Computed properties of SrMgGaGe2 (I-4m2)

The starting structure is a calculated one from the Alexandria database (agm005016551).

How was it computed?
The geometry is from PBEsol (our DFT code, 420 eV cutoff) under symmetry constraints. Values from the machine-learned potential PET-MAD-S 1.6 follow a separate relaxation.

Computing times, on virtual CPUs of a shared AMD EPYC server
Method | k-points | One run
PBEsol (our DFT code) | 9×9×9 | 41 s on 1 CPU
r2SCAN (VASP) | 9×9×9 | not given
r2SCAN-L (VASP) | 9×9×9 | not given
HSE06 (our DFT code) | 9×9×9 | 1.8 min on 8 CPUs
HSE12s (our DFT code) | 9×9×9 | 1.7 min on 8 CPUs
PET-MAD-S 1.6 | n/a | under 1 s on 1 CPU
One run is the wall time to compute the 5-atom cell from scratch, at fixed geometry with those k-points, plus any analysis of its bands, orbitals and charges, which differs between methods.

The density of states is a broadened average over interpolated bands, and can be 20% or more from the value at the Fermi level itself.

Where are the atoms?
The crystal is tetragonal (I-4m2). Its primitive cell in extended XYZ format, in Å:
5
Lattice="-4.3086 0 0 0 4.3086 0 2.1543 -2.1543 -5.9142" pbc="T T T"
Mg 0 2.154 -2.957
Ga -2.154 0 -2.957
Ge -2.154 2.154 -1.323
Ge 0 0 -4.592
Sr 0 0 0

What is known of its stability?
At 0 K, PBEsol finds no imaginary vibration at the zone centre.

What does the calculation predict?
Property | PBEsol | PET-MAD-S 1.6
Formation energy (eV/atom) | −0.428 | −0.463
Volume per atom (Å³) | 21.96 | 22.39
Bulk modulus (GPa) | 52 | 50
Density of states at E_F (states/eV per atom) | 0.32 | n/a
Shear modulus (GPa) | 22 | 23
Debye temperature from elasticity (K) | 249 | 257
Highest phonon at Γ (cm⁻¹) | 256 | 264

It has no band gap in PBEsol. It has none in HSE06 or HSE12s either.